Relaxed structures: ZnGeN2

In ZnGeN2, every Zn atom was replaced by Mg, Cd or Sn. Each began in the structure of ZnGeN2, and the atoms and the lattice relaxed within its symmetry.

ZnGeN2 (P-6m2), unstable to distortion according to a learned potential, relaxed in rev-vdW-DF2 (VASP):
{"group": "P-6m2", "cell": {"a": 3.261, "c": 5.71}, "sites": [["Ge", "1b", 0, 0, 0.5], ["N", "1d", "1/3", "2/3", 0.5], ["N", "1e", "2/3", "1/3", 0], ["Zn", "1a", 0, 0, 0]]}

MgGeN2 (P-6m2), unstable to distortion according to a learned potential, relaxed in rev-vdW-DF2 (VASP):
{"group": "P-6m2", "cell": {"a": 3.359, "c": 6.118}, "sites": [["Ge", "1b", 0, 0, 0.5], ["Mg", "1a", 0, 0, 0], ["N", "1d", "1/3", "2/3", 0.5], ["N", "1e", "2/3", "1/3", 0]]}

SnGeN2 (P-6m2), unstable to distortion according to a learned potential, relaxed in rev-vdW-DF2 (VASP):
{"group": "P-6m2", "cell": {"a": 3.508, "c": 5.951}, "sites": [["Ge", "1b", 0, 0, 0.5], ["N", "1d", "1/3", "2/3", 0.5], ["N", "1e", "2/3", "1/3", 0], ["Sn", "1a", 0, 0, 0]]}

SnGeN2 (P-6m2), held on the lattice of ZnGeN2, relaxed in rev-vdW-DF2 (VASP):
{"group": "P-6m2", "cell": {"a": 3.262, "c": 5.712}, "sites": [["Ge", "1b", 0, 0, 0.5], ["N", "1d", "1/3", "2/3", 0.5], ["N", "1e", "2/3", "1/3", 0], ["Sn", "1a", 0, 0, 0]]}
